Relaxed structures: Co3NiSi8

Biaxial strain was applied to Co3NiSi8 in the (0001) plane. Positive strain is tensile. Indices refer to the conventional cell of the ordered crystal (R-3m). On the cubic axes of the simpler crystal in which Co and Ni aren't told apart, (0001) is of the type {111}. The atoms and the rest of the lattice relaxed, so that the only stress is the imposed one.

Co3NiSi8 (R-3m), +1% biaxial strain in the (0001) plane, relaxed in PBE (Quantum ESPRESSO):
{"group": "R-3m", "cell": {"a": 3.832, "c": 36.987}, "sites": [["Co", "3b", 0, 0, 0.5], ["Co", "6c", 0, 0, 0.2502], ["Ni", "3a", 0, 0, 0], ["Si", "6c", 0, 0, 0.0644], ["Si", "6c", 0, 0, 0.1871], ["Si", "6c", 0, 0, 0.3118], ["Si", "6c", 0, 0, 0.4377]]}

Co3NiSi8 (R-3m), +2% biaxial strain in the (0001) plane, relaxed in PBE (Quantum ESPRESSO):
{"group": "R-3m", "cell": {"a": 3.87, "c": 36.757}, "sites": [["Co", "3b", 0, 0, 0.5], ["Co", "6c", 0, 0, 0.2502], ["Ni", "3a", 0, 0, 0], ["Si", "6c", 0, 0, 0.0648], ["Si", "6c", 0, 0, 0.1866], ["Si", "6c", 0, 0, 0.3121], ["Si", "6c", 0, 0, 0.4373]]}

Co3NiSi8 (R-3m), +3% biaxial strain in the (0001) plane, relaxed in PBE (Quantum ESPRESSO):
{"group": "R-3m", "cell": {"a": 3.908, "c": 36.539}, "sites": [["Co", "3b", 0, 0, 0.5], ["Co", "6c", 0, 0, 0.2501], ["Ni", "3a", 0, 0, 0], ["Si", "6c", 0, 0, 0.0652], ["Si", "6c", 0, 0, 0.1862], ["Si", "6c", 0, 0, 0.3124], ["Si", "6c", 0, 0, 0.4369]]}

Co3NiSi8 (R-3m), +3% biaxial strain in the (0001) plane, other dimensions held, relaxed in PBE (Quantum ESPRESSO):
{"group": "R-3m", "cell": {"a": 3.908, "c": 37.257}, "sites": [["Co", "3b", 0, 0, 0.5], ["Co", "6c", 0, 0, 0.2502], ["Ni", "3a", 0, 0, 0], ["Si", "6c", 0, 0, 0.0648], ["Si", "6c", 0, 0, 0.1868], ["Si", "6c", 0, 0, 0.312], ["Si", "6c", 0, 0, 0.4375]]}
